Relaxed structures: HfSn2SiO8

In HfSn2SiO8, one O atom in 16 (next to 1 Si) was replaced by N, P or Cl. All runs used one cell of 24 atoms, in which the atoms and the lattice relaxed.

N substituting for O (next to 1 Si) in HfSn2SiO8 (Cmmm), 1 in 16, spin-polarized, relaxed in PBEsol (VASP):
24
Lattice="-4.5946 -4.6346 -0.0057 -4.661 4.6207 0 -0.037 4.6239 -6.2114" pbc="T T T"
O -5.934 1.289 -6.211
O -7.982 3.319 -6.211
O -3.747 0.881 -4.918
O -5.523 3.751 -4.874
N -0.836 3.817 -4.76
O -3.845 5.444 -4.777
Sn -6.99 2.271 -4.728
Sn -2.289 2.352 -4.733
Hf -4.395 0.228 -3.089
O -1.604 1.271 -3.09
O -6.043 1.424 -3.116
O -3.376 3.027 -3.09
O -7.845 3.211 -3.116
Hf -4.746 4.535 -3.117
O -5.424 -0.81 -1.456
Sn -6.985 2.276 -1.486
Sn -2.268 2.373 -1.483
O -8.439 0.81 -1.445
O -5.519 3.755 -1.368
O -3.749 0.879 -1.272
O -3.335 -1.307 -0.012
Si -4.632 -0.012 -0.008
O -5.939 1.274 -0.012
Si -4.654 4.628 -0.024

P substituting for O (next to 1 Si) in HfSn2SiO8 (Cmmm), 1 in 16, spin-polarized, relaxed in PBEsol (VASP):
24
Lattice="-4.7141 -4.7552 -0.017 -4.6194 4.5795 0 0.0361 4.656 -6.3299" pbc="T T T"
O -3.848 0.738 -5.035
O -5.482 3.709 -4.998
Sn -2.467 2.131 -4.867
Sn -7.005 2.173 -4.846
O -3.768 5.438 -4.79
P -0.838 3.774 -4.661
O -5.991 1.419 -3.192
O -7.768 3.18 -3.192
Hf -4.735 4.463 -3.217
O -1.81 1.052 -3.09
O -3.552 2.779 -3.09
Hf -4.244 0.339 -2.97
O -8.481 0.684 -1.581
Sn -6.967 2.211 -1.557
Sn -2.167 2.433 -1.554
O -5.419 -0.847 -1.53
O -5.472 3.719 -1.414
O -3.729 0.858 -1.119
Si -4.575 4.624 -0.181
O -5.952 -3.371 -0.074
O -7.939 -1.402 -0.074
O -3.432 -1.43 -0.064
O -6.019 1.135 -0.064
Si -4.682 -0.104 -0.02

Cl substituting for O (next to 1 Si) in HfSn2SiO8 (Cmmm), 1 in 16, relaxed in PBEsol (VASP):
24
Lattice="-4.7842 -4.8259 -0.0437 -4.5896 4.55 0 0.0693 4.6597 -6.3028" pbc="T T T"
Si -4.57 4.57 -6.297
O -3.955 0.6 -5.069
O -5.465 3.667 -5.033
Sn -2.564 2.004 -4.863
Sn -7.018 2.1 -4.85
O -3.745 5.402 -4.795
Cl -0.928 3.654 -4.483
O -1.902 0.904 -3.228
O -6.026 1.319 -3.187
O -3.669 2.656 -3.228
O -7.808 3.085 -3.187
Hf -4.723 4.415 -3.249
Hf -4.254 0.299 -2.929
O -8.479 0.627 -1.636
Sn -6.941 2.178 -1.572
Sn -2.101 2.471 -1.563
O -5.338 -0.795 -1.476
O -5.416 3.717 -1.381
O -3.688 0.869 -1.124
Si -9.251 -0.153 -0.28
O -6.004 -3.515 -0.065
O -8.052 -1.484 -0.065
O -3.363 -1.443 -0.028
O -6.003 1.174 -0.028
